Relaxed structures: Ti3Ir3GeSi2

Biaxial strain was applied to Ti3Ir3GeSi2 in the (0001) plane. Positive strain is tensile. The atoms and the rest of the lattice relaxed, so that the only stress is the imposed one.

Ti3Ir3GeSi2 (P-6), -2% biaxial strain in the (0001) plane, relaxed in PBEsol (VASP):
{"group": "P3", "cell": {"a": 6.202, "c": 3.826}, "sites": [["Ge", "1a", 0, 0, 0.9999], ["Ir", "3d", 0.4218, 0.0802, 0.0001], ["Si", "1b", "1/3", "2/3", 0.9999], ["Si", "1c", "2/3", "1/3", 0.5001], ["Ti", "3d", 0.0952, 0.755, 0.5]]}

Ti3Ir3GeSi2 (P-6), -1% biaxial strain in the (0001) plane, relaxed in PBEsol (VASP):
{"group": "P3", "cell": {"a": 6.266, "c": 3.792}, "sites": [["Ge", "1a", 0, 0, 0.9999], ["Ir", "3d", 0.4221, 0.0804, 0.0001], ["Si", "1b", "1/3", "2/3", 0.9999], ["Si", "1c", "2/3", "1/3", 0.5001], ["Ti", "3d", 0.0935, 0.7527, 0.4999]]}

Ti3Ir3GeSi2 (P-6), +1% biaxial strain in the (0001) plane, relaxed in PBEsol (VASP):
{"group": "P3", "cell": {"a": 6.392, "c": 3.725}, "sites": [["Ge", "1a", 0, 0, 0.001], ["Ir", "3d", 0.4226, 0.0807, 0.999], ["Si", "1b", "1/3", "2/3", 0.0008], ["Si", "1c", "2/3", "1/3", 0.499], ["Ti", "3d", 0.0901, 0.7485, 0.5007]]}

Ti3Ir3GeSi2 (P-6), +2% biaxial strain in the (0001) plane, relaxed in PBEsol (VASP):
{"group": "P3", "cell": {"a": 6.456, "c": 3.691}, "sites": [["Ge", "1a", 0, 0, 0.0187], ["Ir", "3d", 0.4225, 0.0803, 0.9803], ["Si", "1b", "1/3", "2/3", 0.0152], ["Si", "1c", "2/3", "1/3", 0.4811], ["Ti", "3d", 0.0876, 0.746, 0.5147]]}

Ti3Ir3GeSi2 (P-6), +2% biaxial strain in the (0001) plane, other dimensions held, relaxed in PBEsol (VASP):
{"group": "P3", "cell": {"a": 6.456, "c": 3.758}, "sites": [["Ge", "1a", 0, 0, 0.0009], ["Ir", "3d", 0.4232, 0.0808, 0.9991], ["Si", "1b", "1/3", "2/3", 0.0007], ["Si", "1c", "2/3", "1/3", 0.4991], ["Ti", "3d", 0.0905, 0.748, 0.5007]]}
